Relaxed structures from a DFT study of As on Ta's site in Ta3N5 (Cmcm)

They can include metastable forms and reference structures, such as a clean host or a free molecule. Learned potentials proposed many of the starting structures, and made any amorphous part.

A periodic cell (AsN100Ta59, charge -1, atomic moments summing to 0.8 μB), relaxed in r2SCAN:
160
Lattice="5.8084 -5.1308 10.2984 5.8084 -5.1308 -10.2984 13.553 5.1308 0" pbc="T T T"
Ta 15.487 -1.365 -9.682
N 13.553 -1.965 -9.536
N 5.804 -4.651 -9.048
Ta 9.675 -3.11 -7.72
Ta 13.546 -3.109 -7.723
N 11.616 -2.421 -7.723
N 15.484 -2.432 -7.727
N 9.675 -4.652 -6.377
N 13.545 -4.647 -6.372
N 15.494 0.48 -6.378
N 5.812 -4.595 -6.3
N 9.672 -1.983 -5.902
N 13.55 -1.968 -5.905
N 17.419 -1.973 -5.924
N 21.304 -1.975 -5.924
Ta 9.681 -6.497 -5.766
Ta 7.717 -1.381 -5.758
Ta 11.605 -1.375 -5.763
Ta 15.487 -1.367 -5.767
Ta 19.362 -1.387 -5.799
As 5.817 -3.898 -4.532
Ta 9.646 -3.76 -4.528
Ta 13.545 -3.761 -4.528
Ta 17.427 -3.756 -4.533
Ta 15.529 1.373 -4.53
N 3.923 -3.167 -4.39
N 7.695 -3.17 -4.39
N 11.609 -3.166 -4.39
N 15.491 -3.165 -4.389
N 19.363 -3.129 -4.411
N 13.563 1.963 -4.385
N 9.659 -5.617 -3.923
N 13.548 -5.613 -3.92
N 7.757 -0.485 -3.917
N 11.613 -0.485 -3.921
N 15.517 -0.485 -3.925
N 19.37 -0.508 -3.944
N 11.615 -7.834 -2.567
Ta 13.555 -7.151 -2.569
Ta 9.679 -7.15 -2.572
N 9.676 -2.713 -2.582
N 13.555 -2.7 -2.577
N 17.433 -2.699 -2.576
N 21.292 -2.702 -2.574
Ta 3.9 -2.025 -2.576
Ta 7.728 -2.025 -2.577
Ta 11.612 -2.027 -2.581
Ta 15.498 -2.018 -2.579
Ta 19.365 -1.978 -2.578
N 11.622 2.431 -2.574
N 15.499 2.419 -2.58
Ta 13.568 3.105 -2.576
N 5.812 -2.67 -2.504
N 9.679 -5.613 -1.225
N 13.558 -5.611 -1.226
N 17.432 -5.608 -1.226
N 21.298 -5.611 -1.226
N 3.888 -0.478 -1.218
N 7.737 -0.478 -1.216
N 11.615 -0.485 -1.229
N 15.491 -0.483 -1.227
N 19.361 -0.469 -1.222
N 9.678 -8.293 -0.756
N 13.553 -8.292 -0.756
N 11.619 -3.159 -0.762
N 15.492 -3.159 -0.762
N 19.361 -3.151 -0.759
N 9.683 1.97 -0.762
N 13.555 1.972 -0.759
N 3.866 -3.158 -0.745
N 7.756 -3.157 -0.744
Ta 11.615 -8.891 -0.602
Ta 9.681 -3.761 -0.618
Ta 13.556 -3.76 -0.619
Ta 17.433 -3.756 -0.62
Ta 21.29 -3.757 -0.62
Ta 5.811 -3.735 -0.636
Ta 7.745 1.368 -0.617
Ta 11.619 1.366 -0.622
Ta 15.492 1.37 -0.621
Ta 9.678 -6.5 0.623
Ta 13.555 -6.5 0.622
Ta 17.426 -6.494 0.618
Ta 3.875 -1.364 0.619
Ta 7.75 -1.366 0.621
Ta 11.618 -1.371 0.617
Ta 15.489 -1.37 0.617
Ta 19.36 -1.353 0.622
Ta 13.553 3.766 0.619
N 11.616 -7.094 0.756
N 15.494 -7.096 0.759
N 5.812 -1.964 0.764
N 9.685 -1.968 0.766
N 13.555 -1.97 0.761
N 17.426 -1.966 0.763
N 21.291 -1.967 0.758
N 11.615 3.162 0.76
N 15.49 3.164 0.763
N 5.81 -4.643 1.236
N 9.682 -4.648 1.227
N 13.554 -4.647 1.225
N 17.428 -4.643 1.227
N 21.29 -4.646 1.225
N 3.87 0.487 1.23
N 7.749 0.488 1.231
N 11.617 0.482 1.223
N 15.487 0.482 1.224
Ta 11.613 -8.222 2.59
N 9.669 -7.56 2.563
N 13.563 -7.555 2.563
Ta 5.81 -3.119 2.573
Ta 9.679 -3.117 2.584
Ta 13.552 -3.117 2.583
Ta 17.424 -3.111 2.578
Ta 21.294 -3.111 2.578
N 3.877 -2.437 2.573
N 7.746 -2.429 2.58
N 11.618 -2.429 2.578
N 15.489 -2.427 2.577
N 19.359 -2.425 2.578
Ta 11.605 2.017 2.569
Ta 15.495 2.017 2.569
N 13.552 2.7 2.57
N 5.818 -4.653 3.933
N 9.671 -4.642 3.931
N 13.561 -4.642 3.929
N 17.421 -4.65 3.926
N 11.615 0.483 3.923
N 15.493 0.482 3.923
N 11.617 -7.017 4.308
N 5.806 -1.971 4.394
N 9.681 -1.962 4.392
N 13.556 -1.964 4.391
N 17.431 -1.97 4.394
N 21.306 -1.984 4.395
Ta 9.708 -6.513 4.544
Ta 7.741 -1.367 4.535
Ta 11.618 -1.368 4.533
Ta 15.493 -1.368 4.534
Ta 19.373 -1.377 4.54
Ta 5.813 -3.765 5.77
Ta 9.682 -3.77 5.765
Ta 13.56 -3.77 5.765
Ta 17.435 -3.763 5.768
Ta 15.491 1.374 5.766
N 3.873 -3.167 5.914
N 7.747 -3.16 5.915
N 11.62 -3.161 5.914
N 15.494 -3.159 5.913
N 9.675 -5.616 6.382
N 11.631 -0.477 6.376
N 15.483 -0.477 6.376
N 19.374 -0.485 6.383
N 9.683 -2.695 7.728
N 13.557 -2.697 7.725
Ta 11.623 -2.017 7.724
Ta 15.495 -2.018 7.724
N 19.368 -0.48 9.079
N 11.619 -3.154 9.538
Ta 9.684 -3.763 9.682

A periodic cell (AsN100Ta59, charge +1, atomic moments summing to 0.8 μB), relaxed in r2SCAN:
160
Lattice="5.8084 -5.1308 10.2984 5.8084 -5.1308 -10.2984 13.553 5.1308 0" pbc="T T T"
Ta 15.485 -1.376 -9.694
N 13.541 -1.951 -9.55
N 5.825 -4.654 -9.071
N 15.466 -2.427 -7.757
Ta 9.66 -3.104 -7.731
Ta 13.532 -3.108 -7.736
N 11.601 -2.413 -7.729
N 5.805 -4.756 -6.485
N 9.656 -4.634 -6.38
N 13.535 -4.634 -6.387
N 15.506 0.497 -6.388
N 17.392 -2.012 -5.967
N 21.335 -2.011 -5.967
Ta 19.363 -1.551 -5.967
N 9.682 -1.951 -5.907
N 13.557 -1.956 -5.921
Ta 9.68 -6.488 -5.78
N 5.802 -2.082 -5.786
Ta 11.627 -1.356 -5.779
Ta 15.492 -1.361 -5.786
Ta 7.794 -1.344 -5.778
N 5.804 -4.961 -5.038
Ta 17.416 -3.724 -4.55
Ta 9.647 -3.752 -4.536
Ta 13.539 -3.753 -4.545
Ta 15.522 1.376 -4.54
As 5.808 -3.296 -4.382
N 11.609 -3.153 -4.408
N 15.495 -3.158 -4.398
N 3.878 -3.103 -4.356
N 7.736 -3.102 -4.355
N 19.364 -2.953 -4.368
N 13.558 1.979 -4.409
N 9.66 -5.611 -3.939
N 13.547 -5.602 -3.937
N 11.626 -0.467 -3.942
N 15.523 -0.478 -3.941
N 7.814 -0.441 -3.931
N 5.804 -2.635 -2.661
N 11.62 -7.838 -2.588
Ta 9.695 -7.14 -2.577
Ta 13.556 -7.134 -2.589
N 9.708 -2.677 -2.588
N 13.556 -2.698 -2.591
N 17.408 -2.705 -2.559
N 21.32 -2.706 -2.558
Ta 3.781 -1.959 -2.562
Ta 7.838 -1.959 -2.562
Ta 11.636 -1.999 -2.601
Ta 15.483 -2.008 -2.584
N 11.606 2.435 -2.592
N 15.458 2.444 -2.583
Ta 13.531 3.123 -2.6
Ta 19.365 -2.156 -2.376
N 19.364 -0.488 -1.378
N 9.696 -5.609 -1.236
N 13.538 -5.607 -1.237
N 17.382 -5.606 -1.236
N 21.33 -5.607 -1.24
N 3.893 -0.452 -1.22
N 11.633 -0.474 -1.248
N 15.473 -0.48 -1.242
N 7.738 -0.449 -1.222
N 9.708 -8.29 -0.761
N 13.558 -8.276 -0.773
N 3.88 -3.155 -0.798
N 7.74 -3.154 -0.803
N 11.608 -3.151 -0.776
N 15.463 -3.161 -0.761
N 19.365 -3.22 -0.753
N 9.674 1.989 -0.775
N 13.55 1.976 -0.769
Ta 5.808 -3.751 -0.66
Ta 11.612 1.375 -0.653
Ta 11.643 -8.884 -0.626
Ta 9.678 -3.759 -0.624
Ta 13.525 -3.766 -0.628
Ta 17.351 -3.784 -0.61
Ta 21.376 -3.782 -0.608
Ta 7.74 1.401 -0.62
Ta 15.49 1.373 -0.641
Ta 9.692 -6.487 0.621
Ta 13.542 -6.49 0.62
Ta 17.414 -6.505 0.616
Ta 11.608 -1.37 0.594
Ta 15.482 -1.373 0.604
Ta 19.366 -1.381 0.648
Ta 3.884 -1.345 0.61
Ta 7.74 -1.35 0.606
Ta 13.556 3.75 0.577
N 5.816 -1.984 0.711
N 9.672 -1.964 0.739
N 13.547 -1.955 0.748
N 17.428 -1.963 0.728
N 21.307 -1.966 0.731
N 11.614 3.169 0.743
N 15.502 3.167 0.733
N 11.618 -7.105 0.751
N 15.477 -7.095 0.759
N 5.818 -4.652 1.152
N 9.673 -4.635 1.213
N 13.535 -4.636 1.214
N 17.401 -4.645 1.221
N 21.32 -4.648 1.222
N 3.869 0.497 1.228
N 7.732 0.497 1.221
N 11.569 0.481 1.196
N 15.52 0.479 1.199
N 3.9 -2.431 2.532
N 19.372 -2.398 2.525
Ta 11.564 1.994 2.521
Ta 15.545 1.998 2.522
N 13.557 2.631 2.501
Ta 11.62 -8.289 2.559
N 9.691 -7.514 2.574
N 13.538 -7.511 2.587
Ta 5.822 -3.111 2.554
Ta 9.684 -3.091 2.563
Ta 13.54 -3.095 2.56
Ta 17.414 -3.101 2.559
Ta 21.321 -3.106 2.561
N 7.741 -2.417 2.556
N 11.613 -2.413 2.56
N 15.49 -2.427 2.555
N 5.816 -4.642 3.89
N 9.725 -4.631 3.906
N 13.504 -4.632 3.909
N 17.431 -4.634 3.904
N 11.618 0.492 3.914
N 15.5 0.491 3.913
N 5.801 -1.966 4.359
N 17.426 -1.953 4.363
N 21.289 -1.959 4.376
N 9.678 -1.94 4.367
N 13.553 -1.945 4.362
Ta 9.628 -6.477 4.519
Ta 7.743 -1.354 4.518
Ta 15.48 -1.351 4.523
Ta 19.349 -1.357 4.528
Ta 11.62 -1.348 4.525
Ta 5.812 -3.745 5.739
Ta 17.431 -3.747 5.745
Ta 15.5 1.404 5.749
Ta 9.681 -3.738 5.752
Ta 13.555 -3.738 5.755
N 3.867 -3.16 5.902
N 7.74 -3.14 5.884
N 11.614 -3.139 5.894
N 15.492 -3.136 5.887
N 9.604 -5.573 6.364
N 15.436 -0.451 6.364
N 19.355 -0.467 6.353
N 11.664 -0.449 6.366
N 9.677 -2.681 7.71
N 13.548 -2.681 7.711
Ta 11.616 -2 7.704
Ta 15.48 -2.003 7.702
N 19.362 -0.475 9.058
N 11.611 -3.131 9.527
Ta 9.683 -3.731 9.678

A periodic cell (AsN100Ta59, charge +3, atomic moments summing to 0.7 μB), relaxed in r2SCAN:
160
Lattice="5.8084 -5.1308 10.2984 5.8084 -5.1308 -10.2984 13.553 5.1308 0" pbc="T T T"
Ta 15.491 -1.377 -9.684
N 13.547 -1.956 -9.538
N 5.826 -4.645 -9.049
Ta 9.669 -3.109 -7.724
Ta 13.526 -3.116 -7.725
N 11.6 -2.425 -7.721
N 15.467 -2.441 -7.742
N 5.814 -4.778 -6.431
N 9.651 -4.638 -6.37
N 13.54 -4.637 -6.376
N 15.511 0.495 -6.378
N 17.396 -1.989 -5.952
N 21.335 -1.989 -5.954
Ta 19.363 -1.63 -5.973
N 9.681 -1.955 -5.903
N 13.551 -1.96 -5.915
Ta 9.694 -6.493 -5.772
N 5.806 -2.08 -5.79
Ta 11.625 -1.355 -5.767
Ta 15.478 -1.367 -5.777
Ta 7.804 -1.332 -5.77
N 5.807 -4.905 -5.091
Ta 9.649 -3.763 -4.532
Ta 13.535 -3.755 -4.534
Ta 17.408 -3.736 -4.524
Ta 15.523 1.364 -4.54
As 5.808 -3.229 -4.361
N 11.605 -3.158 -4.397
N 15.493 -3.156 -4.392
N 19.367 -2.966 -4.361
N 13.568 1.979 -4.395
N 3.888 -3.119 -4.345
N 7.726 -3.12 -4.344
N 9.674 -5.613 -3.929
N 13.546 -5.604 -3.927
N 11.634 -0.469 -3.934
N 15.511 -0.481 -3.934
N 7.818 -0.441 -3.933
N 5.807 -2.611 -2.661
N 11.624 -7.842 -2.576
Ta 9.7 -7.14 -2.568
Ta 13.561 -7.134 -2.583
N 9.705 -2.669 -2.58
N 13.557 -2.697 -2.583
N 17.409 -2.706 -2.551
Ta 11.644 -1.998 -2.593
Ta 15.484 -2.01 -2.576
N 11.616 2.436 -2.579
N 15.465 2.455 -2.575
Ta 13.53 3.127 -2.589
N 21.326 -2.707 -2.549
Ta 3.764 -1.949 -2.548
Ta 7.857 -1.947 -2.548
Ta 19.368 -2.161 -2.363
N 19.367 -0.499 -1.352
N 9.684 -5.607 -1.224
N 13.55 -5.605 -1.228
N 17.39 -5.612 -1.222
N 21.335 -5.61 -1.227
N 3.861 -0.451 -1.214
N 11.636 -0.473 -1.238
N 15.478 -0.48 -1.232
N 7.764 -0.45 -1.213
N 13.558 -8.274 -0.761
N 3.887 -3.153 -0.802
N 7.732 -3.151 -0.803
N 11.606 -3.151 -0.773
N 15.467 -3.158 -0.754
N 9.682 1.988 -0.764
N 13.559 1.978 -0.76
N 9.713 -8.289 -0.749
N 19.368 -3.222 -0.738
Ta 11.646 -8.886 -0.633
Ta 5.811 -3.766 -0.639
Ta 9.676 -3.753 -0.617
Ta 13.528 -3.758 -0.622
Ta 17.354 -3.787 -0.597
Ta 21.382 -3.786 -0.6
Ta 7.745 1.403 -0.613
Ta 11.617 1.373 -0.638
Ta 15.494 1.367 -0.63
Ta 9.681 -6.475 0.62
Ta 13.559 -6.476 0.614
Ta 17.419 -6.504 0.627
Ta 7.74 -1.352 0.62
Ta 11.608 -1.374 0.599
Ta 15.485 -1.379 0.612
Ta 3.887 -1.35 0.615
Ta 13.562 3.753 0.595
N 5.815 -1.998 0.725
N 9.671 -1.967 0.745
N 17.431 -1.972 0.743
N 21.308 -1.968 0.747
Ta 19.364 -1.392 0.659
N 11.621 -7.094 0.761
N 15.479 -7.099 0.767
N 13.548 -1.957 0.752
N 11.623 3.166 0.759
N 15.505 3.166 0.752
N 5.817 -4.658 1.157
N 21.332 -4.651 1.232
N 9.671 -4.632 1.221
N 13.539 -4.633 1.222
N 17.397 -4.65 1.233
N 3.883 0.491 1.233
N 7.72 0.492 1.227
N 11.569 0.476 1.206
N 15.545 0.476 1.208
Ta 11.622 -8.233 2.506
N 3.905 -2.437 2.548
N 19.372 -2.411 2.543
Ta 11.548 1.977 2.53
Ta 15.568 1.982 2.532
N 13.561 2.618 2.517
N 9.7 -7.527 2.587
N 13.535 -7.526 2.593
Ta 5.831 -3.117 2.57
Ta 9.686 -3.089 2.57
Ta 13.543 -3.092 2.567
Ta 17.412 -3.107 2.573
Ta 21.313 -3.11 2.565
N 7.746 -2.417 2.564
N 11.615 -2.407 2.568
N 15.49 -2.418 2.567
N 5.822 -4.645 3.902
N 9.722 -4.631 3.911
N 13.516 -4.63 3.912
N 17.429 -4.635 3.917
N 11.618 0.495 3.933
N 15.504 0.494 3.932
N 5.81 -1.973 4.366
N 13.556 -1.95 4.378
N 17.431 -1.959 4.375
N 21.294 -1.96 4.381
N 9.681 -1.949 4.381
Ta 9.62 -6.464 4.526
Ta 7.748 -1.355 4.528
Ta 11.622 -1.352 4.532
Ta 15.487 -1.355 4.532
Ta 19.352 -1.36 4.537
Ta 5.819 -3.75 5.753
Ta 9.684 -3.73 5.763
Ta 13.56 -3.728 5.763
Ta 17.439 -3.748 5.758
Ta 15.512 1.394 5.773
N 3.875 -3.154 5.91
N 7.742 -3.141 5.898
N 11.619 -3.141 5.907
N 15.499 -3.133 5.902
N 9.607 -5.576 6.363
N 11.655 -0.453 6.38
N 15.453 -0.454 6.379
N 19.348 -0.471 6.366
N 9.68 -2.687 7.72
N 13.554 -2.681 7.722
Ta 11.619 -2.003 7.717
Ta 15.487 -2.007 7.713
N 19.369 -0.477 9.08
N 11.616 -3.142 9.536
Ta 9.685 -3.727 9.687

A periodic cell (AsN50Ta29, charge +4), relaxed in r2SCAN:
80
Lattice="0 -10.2616 0 0 0 10.2984 -9.6807 -5.1308 0" pbc="T T T"
Ta -7.712 -11.642 0.62
Ta -3.892 -11.632 0.63
Ta -5.785 -6.508 0.634
Ta -1.959 -6.512 0.625
N -9.678 -12.255 0.735
Ta -9.678 -6.539 0.659
N -5.82 -12.254 0.773
N -7.741 -7.116 0.77
N -3.857 -7.121 0.771
N -1.943 -1.984 0.772
N -7.678 -9.81 1.245
N -3.837 -9.791 1.24
N -0.006 -9.788 1.219
N -5.843 -4.662 1.238
N -2.008 -4.675 1.244
Ta -0.004 -8.189 2.451
Ta -2.045 -3.172 2.548
N -0.001 -2.536 2.52
N -7.775 -12.685 2.602
Ta -7.649 -8.304 2.55
Ta -3.856 -8.271 2.586
N -5.769 -7.599 2.575
N -1.905 -7.543 2.595
Ta -5.843 -3.148 2.587
N -3.915 -2.47 2.585
N -9.668 -15.091 3.888
N -3.85 -9.787 3.944
N -5.845 -4.659 3.946
N -7.762 -9.778 3.952
N -1.895 -4.643 3.951
N -5.824 -12.243 4.41
N -7.711 -7.113 4.357
N -3.855 -7.111 4.4
Ta -9.679 -6.871 4.352
N -1.966 -1.974 4.366
Ta -7.692 -11.615 4.541
Ta -3.89 -11.642 4.541
N -0.003 -7.225 4.492
Ta -1.981 -6.478 4.537
Ta -5.785 -6.513 4.556
N -9.675 -15.17 5.151
Ta -7.703 -8.882 5.807
Ta -3.831 -8.916 5.779
Ta -5.848 -3.784 5.782
Ta -1.98 -3.751 5.807
N -5.79 -8.299 5.925
N -3.884 -3.175 5.919
N -7.784 -13.42 5.969
N -1.896 -8.292 5.973
As -0.002 -8.326 5.957
N -9.674 -8.147 5.954
N -3.851 -10.757 6.381
N -7.721 -10.726 6.385
N -5.823 -5.627 6.388
N -1.987 -5.595 6.383
N -5.792 -12.951 7.725
Ta -3.867 -12.272 7.734
N -3.882 -7.822 7.738
N -0.001 -7.757 7.673
Ta -5.798 -7.144 7.738
Ta -7.627 -12.226 7.768
N -7.725 -7.857 7.771
Ta -2.04 -7.092 7.771
N -1.948 -2.714 7.761
Ta -9.675 -7.308 7.948
N -9.679 -5.648 8.985
N -3.872 -10.759 9.093
N -7.693 -10.737 9.1
N -5.809 -5.629 9.095
N -1.972 -5.603 9.101
N -7.768 -13.427 9.514
N -1.909 -8.293 9.521
N -9.68 -8.347 9.581
N -5.771 -8.305 9.564
N -3.907 -3.175 9.553
Ta -7.654 -8.898 9.709
Ta -3.848 -8.914 9.698
Ta -0.001 -8.912 9.651
Ta -5.832 -3.786 9.699
Ta -2.028 -3.766 9.714

A periodic cell (AsN50Ta29, charge +4), relaxed in r2SCAN:
80
Lattice="0 -10.2616 0 0 0 10.2984 -9.6807 -5.1308 0" pbc="T T T"
Ta -7.781 -11.61 0.614
Ta -3.93 -11.639 0.612
Ta -9.664 -6.572 0.627
Ta -5.786 -6.499 0.61
N -5.869 -12.248 0.735
Ta -1.962 -6.474 0.677
N -1.968 -1.967 0.738
N -7.724 -7.12 0.759
N -3.873 -7.107 0.765
N -0.027 -7.104 0.793
N -7.728 -9.785 1.218
N -3.857 -9.775 1.205
N -5.86 -4.643 1.199
N -1.884 -4.619 1.233
N -0.049 -9.817 1.3
Ta -1.997 -3.08 2.539
N -7.778 -12.704 2.581
Ta -7.717 -8.258 2.559
Ta -3.879 -8.29 2.589
Ta -0.026 -8.22 2.612
N -5.781 -7.57 2.582
N -1.97 -7.529 2.557
Ta -5.853 -3.121 2.568
N -3.92 -2.418 2.55
N -0.005 -2.422 2.562
N -7.774 -9.803 3.902
N -3.929 -9.807 3.908
N -5.762 -4.681 3.901
N -1.976 -4.597 3.881
N -9.613 -14.921 3.993
N -5.845 -12.282 4.414
N -7.721 -7.157 4.374
N -0.056 -7.079 4.366
Ta -1.925 -6.389 4.393
N -1.973 -2.006 4.386
Ta -7.79 -11.632 4.483
Ta -3.91 -11.64 4.526
N -3.807 -7.205 4.508
Ta -5.802 -6.52 4.492
Ta -0.015 -1.526 4.46
As -9.209 -14.412 5.633
Ta -5.764 -3.807 5.742
Ta -7.843 -8.934 5.758
Ta -4.093 -8.885 5.765
Ta -1.976 -3.732 5.793
N -5.891 -8.42 5.894
N -3.881 -3.17 5.922
N -0.039 -3.123 5.871
N -7.749 -13.507 5.962
N -7.863 -10.791 6.336
N -9.471 -5.712 6.348
N -5.832 -5.668 6.333
N -1.97 -5.651 6.278
N -3.811 -10.744 6.357
N -0.739 -8.174 6.54
N -0.158 -7.5 7.446
N -3.871 -7.823 7.575
N -5.794 -12.891 7.691
Ta -7.631 -12.231 7.739
Ta -3.849 -12.224 7.717
N -7.752 -7.864 7.713
Ta -5.849 -7.126 7.748
N -1.927 -2.699 7.727
Ta -9.67 -7.113 7.766
Ta -2.144 -6.87 7.839
N -7.747 -10.737 9.072
N -3.865 -10.726 9.069
N -5.812 -5.611 9.056
N -2.212 -5.52 9.139
N -0.034 -0.472 9.095
N -7.859 -13.452 9.408
N -5.771 -8.293 9.508
N -1.895 -8.237 9.458
N -3.925 -3.136 9.537
N -9.675 -8.273 9.562
Ta -7.725 -8.877 9.667
Ta -3.844 -8.898 9.699
Ta -5.854 -3.753 9.681
Ta -1.981 -3.653 9.716
Ta -0.051 -8.943 9.868

A periodic cell (AsN100Ta59, charge +4), relaxed in r2SCAN:
160
Lattice="5.8084 -5.1308 10.2984 5.8084 -5.1308 -10.2984 13.553 5.1308 0" pbc="T T T"
Ta 15.5 -1.376 -9.66
N 13.555 -1.975 -9.524
N 5.789 -4.657 -9.02
Ta 9.675 -3.102 -7.668
Ta 13.545 -3.11 -7.695
N 11.608 -2.42 -7.701
N 15.485 -2.444 -7.721
N 13.562 -4.652 -6.358
N 15.472 0.468 -6.356
N 5.895 -4.663 -6.308
N 9.678 -4.663 -6.347
N 9.657 -1.99 -5.863
N 13.553 -1.968 -5.893
N 17.415 -1.983 -5.92
N 21.328 -2.022 -5.922
Ta 19.35 -1.545 -5.822
Ta 11.604 -1.384 -5.762
Ta 7.703 -1.337 -5.797
Ta 9.676 -6.526 -5.74
Ta 15.492 -1.377 -5.739
As 6.301 -4.153 -4.662
Ta 9.747 -3.795 -4.531
Ta 13.571 -3.764 -4.514
Ta 17.416 -3.776 -4.51
Ta 15.267 1.385 -4.513
N 11.637 -3.17 -4.372
N 15.499 -3.158 -4.373
N 19.363 -3.137 -4.426
N 13.472 1.865 -4.391
N 7.754 -3.222 -4.32
N 7.707 -0.494 -3.95
N 9.698 -5.63 -3.906
N 13.551 -5.614 -3.905
N 19.591 -0.591 -3.945
N 11.583 -0.493 -3.919
N 15.537 -0.477 -3.908
N 5.095 -3.026 -3.726
N 5.672 -2.335 -2.848
N 15.498 2.45 -2.702
N 11.609 -7.861 -2.552
Ta 9.675 -7.168 -2.559
Ta 13.539 -7.14 -2.552
N 21.3 -2.753 -2.558
N 13.577 -2.692 -2.559
N 17.448 -2.712 -2.563
N 9.708 -2.629 -2.587
Ta 11.668 -1.996 -2.561
Ta 15.521 -2.005 -2.569
Ta 7.877 -1.943 -2.552
N 11.612 2.454 -2.57
Ta 19.381 -2.012 -2.533
Ta 13.508 3.144 -2.526
Ta 3.67 -1.723 -2.441
N 9.661 -5.61 -1.23
N 13.549 -5.605 -1.208
N 17.418 -5.615 -1.201
N 21.288 -5.619 -1.206
N 7.753 -0.458 -1.216
N 11.662 -0.473 -1.223
N 15.529 -0.478 -1.217
N 19.32 -0.481 -1.208
N 3.626 -0.388 -1.128
N 7.638 -3.18 -0.891
N 11.592 -3.175 -0.768
N 3.921 -3.114 -0.835
N 9.688 1.964 -0.75
N 13.599 1.96 -0.773
N 9.683 -8.285 -0.735
N 13.529 -8.253 -0.722
N 15.494 -3.153 -0.74
N 19.368 -3.146 -0.724
Ta 11.613 -8.878 -0.579
Ta 9.652 -3.759 -0.629
Ta 13.546 -3.752 -0.618
Ta 17.417 -3.766 -0.605
Ta 21.309 -3.772 -0.602
Ta 15.53 1.346 -0.585
Ta 7.742 1.406 -0.602
Ta 11.63 1.376 -0.614
Ta 5.776 -3.821 -0.441
Ta 9.651 -6.488 0.609
Ta 13.526 -6.473 0.641
Ta 11.607 -1.371 0.61
Ta 15.496 -1.396 0.622
Ta 19.366 -1.447 0.637
Ta 7.714 -1.329 0.626
Ta 13.566 3.758 0.647
Ta 17.437 -6.485 0.65
N 9.644 -1.964 0.714
Ta 3.869 -1.345 0.714
N 11.595 -7.093 0.791
N 15.475 -7.091 0.794
N 5.798 -1.971 0.783
N 13.548 -1.957 0.759
N 17.429 -1.99 0.795
N 21.298 -1.989 0.778
N 11.634 3.149 0.766
N 15.502 3.154 0.791
N 21.326 -4.659 1.249
N 9.619 -4.621 1.205
N 13.522 -4.627 1.235
N 17.443 -4.646 1.248
N 7.72 0.489 1.243
N 11.593 0.475 1.222
N 15.549 0.476 1.215
N 5.811 -4.679 1.276
N 3.936 0.504 1.276
Ta 9.663 -3.062 2.53
Ta 11.609 -8.225 2.583
N 13.54 -7.554 2.592
N 9.661 -7.546 2.574
Ta 21.314 -3.159 2.608
Ta 5.833 -3.097 2.629
Ta 13.535 -3.09 2.569
Ta 17.413 -3.114 2.601
N 3.892 -2.421 2.579
N 7.738 -2.388 2.581
N 11.596 -2.397 2.565
N 15.483 -2.432 2.589
N 19.388 -2.429 2.614
Ta 11.581 1.987 2.564
Ta 15.518 1.991 2.582
N 13.562 2.663 2.585
N 5.867 -4.661 3.933
N 17.36 -4.657 3.934
N 9.67 -4.59 3.876
N 13.53 -4.637 3.917
N 11.587 0.474 3.936
N 15.498 0.463 3.925
N 11.581 -7.063 4.369
Ta 9.709 -6.383 4.386
N 5.81 -2.002 4.417
N 9.669 -2.01 4.418
N 13.535 -1.982 4.402
N 17.433 -1.964 4.414
N 21.373 -2.053 4.532
Ta 11.608 -1.367 4.538
Ta 15.481 -1.371 4.537
Ta 19.368 -1.364 4.513
Ta 7.743 -1.364 4.556
Ta 5.815 -3.778 5.811
Ta 17.32 -3.795 5.764
Ta 9.665 -3.717 5.795
Ta 13.517 -3.744 5.77
Ta 15.502 1.353 5.785
N 3.88 -3.177 5.926
N 7.736 -3.163 5.939
N 11.598 -3.159 5.936
N 15.445 -3.16 5.93
N 9.658 -5.652 6.285
N 11.623 -0.488 6.389
N 15.471 -0.492 6.383
N 19.345 -0.523 6.368
N 9.664 -2.714 7.745
N 13.537 -2.701 7.745
Ta 11.609 -2.011 7.748
Ta 15.472 -2.008 7.747
N 19.375 -0.484 9.103
N 11.605 -3.158 9.56
Ta 9.665 -3.645 9.774

A periodic cell (AsN50Ta29, charge +4), relaxed in r2SCAN:
80
Lattice="0 -10.2616 0 0 0 10.2984 -9.6807 -5.1308 0" pbc="T T T"
Ta -7.719 -11.628 0.601
Ta -3.875 -11.611 0.637
Ta -9.676 -6.734 0.564
Ta -5.795 -6.487 0.628
Ta -1.951 -6.497 0.606
N -9.68 -12.393 0.665
N -5.817 -12.217 0.764
N -7.727 -7.08 0.805
N -3.859 -7.091 0.766
N -1.952 -1.953 0.798
N -7.763 -9.78 1.204
N -3.851 -9.759 1.236
N -5.83 -4.629 1.232
N -1.919 -4.646 1.205
N -0.005 -10.029 1.891
N -7.776 -12.592 2.594
Ta -7.738 -8.283 2.586
Ta -3.881 -8.225 2.582
Ta 0 -8.06 2.58
N -5.78 -7.592 2.588
N -1.9 -7.433 2.592
Ta -1.958 -3.154 2.583
Ta -5.814 -3.101 2.583
N -3.902 -2.458 2.588
N -0.003 -2.514 2.578
N -0.007 -10.039 3.158
N -3.838 -9.77 3.925
N -5.827 -4.638 3.927
N -7.83 -9.795 3.953
N -1.838 -4.66 3.954
N -7.727 -7.083 4.348
N -5.829 -12.223 4.422
N -3.85 -7.096 4.415
N -1.95 -1.956 4.356
Ta -3.871 -11.628 4.515
Ta -5.8 -6.495 4.53
Ta -7.711 -11.645 4.58
N -0.003 -7.393 4.595
Ta -9.678 -6.665 4.572
Ta -1.965 -6.512 4.569
Ta -7.715 -8.879 5.778
Ta -3.85 -8.908 5.764
Ta -5.821 -3.776 5.766
Ta -1.965 -3.746 5.778
N -5.815 -8.288 5.912
N -9.674 -8.147 5.909
N -3.858 -3.165 5.911
N -7.778 -13.458 5.979
As -0.001 -8.687 6.005
N -1.897 -8.326 5.981
N -0.003 -0.257 6.148
N -7.694 -10.718 6.391
N -3.869 -10.741 6.362
N -5.808 -5.609 6.37
N -2.013 -5.586 6.388
N -0.003 -7.814 7.637
N -5.754 -12.907 7.707
Ta -7.587 -12.232 7.723
Ta -3.818 -12.23 7.722
N -7.796 -7.751 7.726
N -3.918 -7.791 7.716
Ta -5.843 -7.105 7.72
Ta -2.081 -7.095 7.722
Ta -9.669 -6.949 7.721
N -1.871 -2.611 7.724
N -7.751 -10.722 9.07
N -3.875 -10.734 9.089
N -5.788 -5.605 9.088
N -1.918 -5.589 9.069
N -9.679 -5.513 9.236
Ta -0.002 -8.71 9.409
N -7.716 -13.412 9.496
N -5.82 -8.28 9.538
N -1.959 -8.275 9.502
N -9.676 -8.208 9.522
N -3.859 -3.155 9.531
Ta -7.716 -8.89 9.665
Ta -3.89 -8.889 9.692
Ta -5.791 -3.763 9.694
Ta -1.971 -3.757 9.667
